Relaxed structures: YScAuAg

The outermost plane of Ag on both faces of a (110) film of YScAuAg was replaced by Mg, Cu or Zn. The film has 16 atoms in its cell. They relaxed, at the in-plane lattice that an earlier step gave it.

A (110) film of YScAuAg, about 10 Å thick, relaxed in PBEsol:
16
Lattice="6.9828 0 0 0 4.8858 0 0 0 20.2919" pbc="T T F"
Y 6.946 2.443 6.367
Sc 3.571 2.443 6.462
Ag 1.95 0 6.737
Au 5.106 0 6.677
Au 5.101 2.443 8.741
Ag 1.946 2.443 8.754
Y 6.975 0 8.948
Sc 3.585 0 9.027
Sc 3.585 2.443 11.265
Y 6.975 2.443 11.344
Ag 1.946 0 11.538
Au 5.101 0 11.55
Ag 1.95 2.443 13.555
Au 5.106 2.443 13.615
Sc 3.571 0 13.83
Y 6.946 0 13.925

A (110) film of YScAuAg, about 10 Å thick, relaxed in r2SCAN:
16
Lattice="6.9828 0 0 0 4.8858 0 0 0 20.2919" pbc="T T F"
Y 6.943 2.443 6.253
Sc 3.568 2.443 6.395
Au 5.104 0 6.6
Ag 1.952 0 6.667
Ag 1.938 2.443 8.724
Au 5.111 2.443 8.687
Y 6.97 0 8.908
Sc 3.593 0 9.014
Sc 3.593 2.443 11.278
Y 6.97 2.443 11.384
Ag 1.938 0 11.568
Au 5.111 0 11.605
Ag 1.952 2.443 13.625
Au 5.104 2.443 13.692
Sc 3.568 0 13.897
Y 6.943 0 14.039

A (110) film of YScAuAg, about 10 Å thick, with Mg for the outermost Ag, relaxed in PBEsol:
16
Lattice="6.9828 0 0 0 4.8858 0 0 0 20.5579" pbc="T T F"
Mg 1.999 0 6.294
Y 6.899 2.443 6.514
Sc 3.647 2.443 6.703
Au 5.094 0 6.817
Ag 1.895 2.443 8.839
Y 0.022 0 9.05
Au 5.122 2.443 9.04
Sc 3.518 0 9.13
Sc 3.518 2.443 11.428
Au 5.122 0 11.518
Y 0.022 2.443 11.508
Ag 1.895 0 11.719
Au 5.094 2.443 13.741
Sc 3.647 0 13.855
Y 6.899 0 14.044
Mg 1.999 2.443 14.264

A (110) film of YScAuAg, about 10 Å thick, with Mg for the outermost Ag, relaxed in r2SCAN:
16
Lattice="6.9828 0 0 0 4.8858 0 0 0 20.5579" pbc="T T F"
Mg 2.063 0 6.01
Y 6.9 2.443 6.391
Au 5.054 0 6.707
Sc 3.588 2.443 6.779
Y 0.028 0 8.938
Ag 1.84 2.443 8.978
Sc 3.541 0 9.089
Au 5.183 2.443 9.081
Au 5.183 0 11.477
Sc 3.541 2.443 11.469
Ag 1.84 0 11.58
Y 0.028 2.443 11.62
Sc 3.588 0 13.779
Au 5.054 2.443 13.851
Y 6.9 0 14.166
Mg 2.063 2.443 14.548

A (110) film of YScAuAg, about 10 Å thick, with Cu for the outermost Ag, relaxed in PBEsol:
16
Lattice="6.9828 0 0 0 4.8858 0 0 0 20.5579" pbc="T T F"
Y 6.977 2.443 6.545
Sc 3.532 2.443 6.656
Au 5.078 0 6.816
Cu 1.985 0 7.02
Ag 1.932 2.443 8.905
Au 5.116 2.443 8.916
Y 0.016 0 9.054
Sc 3.561 0 9.135
Sc 3.561 2.443 11.423
Y 0.016 2.443 11.504
Au 5.116 0 11.642
Ag 1.932 0 11.653
Cu 1.985 2.443 13.538
Au 5.078 2.443 13.742
Sc 3.532 0 13.902
Y 6.977 0 14.013

A (110) film of YScAuAg, about 10 Å thick, with Cu for the outermost Ag, relaxed in r2SCAN:
16
Lattice="6.9828 0 0 0 4.8858 0 0 0 20.5579" pbc="T T F"
Y 6.978 2.443 6.444
Sc 3.527 2.443 6.597
Au 5.071 0 6.745
Cu 1.994 0 6.96
Ag 1.923 2.443 8.872
Au 5.124 2.443 8.872
Y 0.012 0 9.015
Sc 3.567 0 9.119
Sc 3.567 2.443 11.439
Y 0.012 2.443 11.543
Ag 1.923 0 11.686
Au 5.124 0 11.686
Cu 1.994 2.443 13.598
Au 5.071 2.443 13.813
Sc 3.527 0 13.961
Y 6.978 0 14.114

A (110) film of YScAuAg, about 10 Å thick, with Zn for the outermost Ag, relaxed in PBEsol:
16
Lattice="6.9828 0 0 0 4.8858 0 0 0 20.5579" pbc="T T F"
Y 6.977 2.443 6.509
Sc 3.557 2.443 6.609
Zn 1.977 0 6.781
Au 5.072 0 6.846
Ag 1.941 2.443 8.873
Au 5.109 2.443 8.902
Y 0.01 0 9.064
Sc 3.555 0 9.159
Sc 3.555 2.443 11.399
Y 0.01 2.443 11.494
Ag 1.941 0 11.685
Au 5.109 0 11.656
Au 5.072 2.443 13.712
Zn 1.977 2.443 13.777
Sc 3.557 0 13.949
Y 6.977 0 14.049

A (110) film of YScAuAg, about 10 Å thick, with Zn for the outermost Ag, relaxed in r2SCAN:
16
Lattice="6.9828 0 0 0 4.8858 0 0 0 20.5579" pbc="T T F"
Y 6.974 2.443 6.391
Sc 3.547 2.443 6.542
Zn 1.989 0 6.708
Au 5.062 0 6.769
Ag 1.933 2.443 8.842
Au 5.12 2.443 8.857
Y 0.007 0 9.021
Sc 3.566 0 9.144
Sc 3.566 2.443 11.414
Y 0.007 2.443 11.537
Ag 1.933 0 11.716
Au 5.12 0 11.7
Zn 1.989 2.443 13.85
Au 5.062 2.443 13.788
Sc 3.547 0 14.016
Y 6.974 0 14.167
